PuAl (P4/mmm)

This crystal was built from PuGa (I4/mmm) by replacing Ga by Al.

We optimised the atoms and lattice with plane-wave PBEsol in our DFT code, keeping the symmetry. We then ran PBEsol+SOC (VASP) on the result.

Computing times, on virtual CPUs of a shared AMD EPYC server
Method | k-points | One run
PBEsol (our DFT code) | 8×8×8 | 2.6 min on 1 CPU
PBEsol+SOC (VASP) | 8×8×8 | not given
r2SCAN (our DFT code) | 8×8×8 | 86 s on 2 CPUs
OFR2 (VASP) | 8×8×8 | not given
TM (VASP) | 8×8×8 | not given
One run is the wall time to compute the 8-atom cell from scratch, at fixed geometry with those k-points, plus any analysis of its bands, orbitals and charges, which differs between methods.

In compounds of U, Np and Pu the orbital moment opposes the spin and is usually the larger, so a spin moment doesn't compare with a measured moment. Several 5f metals to which DFT gives moments, such as δ-Pu and UAl2, really have no magnetic order. Spin-orbit coupling is strong in a 5f shell, and a method leaves it out unless its name or settings say otherwise. Energies that count from Pu use its fcc form with parallel spins, and not the stable α phase. PBEsol: Without a Hubbard U, the 5f levels lie too near the Fermi level, and PBEsol's volumes for magnetic 5f compounds are typically 4 to 5% below the measured ones. PBEsol+SOC: Without a Hubbard U, the 5f levels lie too near the Fermi level. Bulk PuAl was computed with parallel spins. At its relaxed geometry under PBEsol, the lower of two antiparallel starts ends within 15 meV per magnetic atom, so the true order is left open.

Tetragonal, P4/mmm (No. 123), with a = 2.923 Å, c = 4.652 Å
Al 1c (1/2, 1/2, 0)
Pu 1b (0, 0, 1/2)

At 0 K, PBEsol finds no imaginary vibration at the zone centre.

Method | Formation energy (eV/atom) | Spin moment per atom (μB) | Volume per atom (Å³) | Bulk modulus (GPa)
PBEsol | −0.378 | 2.61 | 19.88 | 59
PBEsol+SOC | n/a | 2.31 | n/a | n/a

It has no band gap in PBEsol, and the states at the Fermi level are mainly Pu f. PBEsol+D3(BJ)-ATM in our DFT code disagrees on the volume per atom, giving 17.80 Å³. r2SCAN in our DFT code disagrees on the volume per atom, giving 21.84 Å³. The hybrid HSE06 in our DFT code has no result, as it relaxes the crystal to another structure. The machine-learned potential SevenNet-0 has no result, as it relaxes the crystal to another structure.